Zr2NbC2N (I4/mmm)

Zr2NbC2N was modelled from Zr2TaC2N (I4/mmm; itself made from ZrC by substitution) by replacing Ta by Nb.

The DFT code relaxed the cell in r2SCAN, with the DFT code's soft PAW datasets, plane waves to 500 eV, Gaussian smearing of 0.1 eV. A copy was also relaxed with PBEsol.

Computing times, on virtual CPUs of a shared AMD EPYC server
Method | k-points | One run
r2SCAN | 11×11×11 | 53 s on 1 CPU
PBEsol | 11×11×11 | 30 s on 1 CPU
r2SCAN (second run) | 11×11×11 | 62 s on 1 CPU
HSE06 | 9×9×9 | 56 s on 6 CPUs
HISS | 9×9×9 | 60 s on 4 CPUs
PBEsol+DMFT (w2dynamics) | 14×14×14 | not given
One run is the wall time to compute the 6-atom cell from scratch, at fixed geometry with those k-points, plus any analysis of its bands, orbitals and charges, which differs between methods. DMFT's k-points and times are for primitive cells, which can have fewer atoms, and one run covers its bands and all the iterations of its loop.

The formation energy's elemental references include diamond-cubic C. The plasma energy is the unscreened one, from the bands' slopes on the Fermi surface, which was sampled on a fine grid of its own, and not on the k-mesh. It is not the plasmon's energy, which is shifted by transitions between bands. Among metals that have been measured, Drude fits to optical data mostly come within 10% of such values for simple and noble metals. They are up to about 40% lower for transition metals and their compounds, and lower still for strongly correlated ones. The mean over directions is a root mean square. The product ρλ of resistivity and mean free path follows from the Fermi surface alone, which was sampled on a fine grid of its own, and not on the k-mesh. It assumes one mean free path λ for all electrons, and gives neither ρ nor λ by itself. The smaller it is, the less resistivity a thin film's or wire's surfaces add. As a guide to real films it is rough: among metals that have been measured, fits to resistivity against thickness match it for some, and are larger for most, at times tenfold. The mean over directions is a harmonic one.

The crystal is tetragonal (I4/mmm). Its primitive cell in POSCAR format:
Zr2NbC2N
1.0
0 -3.2664 0
-3.2664 0 0
1.6332 -1.6332 -6.8606
C N Zr Nb
2 1 2 1
Direct
0.6613 0.3387 0.6774
0.3387 0.6613 0.3226
0 0 0
0.8352 0.1648 0.3296
0.1648 0.8352 0.6704
0.5 0.5 0

Formation energy (eV/atom): r2SCAN gives −1.135, PBEsol gives −1.064
Volume per atom (Å³): r2SCAN gives 12.20, PBEsol gives 11.91
Drude plasma energy (mean over directions), in eV: r2SCAN gives 6.27, PBEsol gives 6.21
Resistivity times mean free path, ρλ (mean over directions), in 10⁻¹⁶ Ω m²: r2SCAN gives 9.9, PBEsol gives 9.6

It has no band gap in r2SCAN, and the states at the Fermi level are mainly Zr d and Nb d. It has none in HSE06 or HISS either. Dynamical mean-field theory (PBEsol+DMFT in w2dynamics; U = 3.1 eV and J = 0.48 eV on Nb d; a static U of 6 eV on N p) describes the paramagnet at 600 K. Such results depend on U and J, and some true Mott insulators stay metals. The paramagnet is a Fermi liquid. It has a mass enhancement of 1.0 and no large unscreened d moment.

At 0 K, the machine-learned potential MACE-MPA-0 finds no imaginary vibration in a supercell of 24 atoms.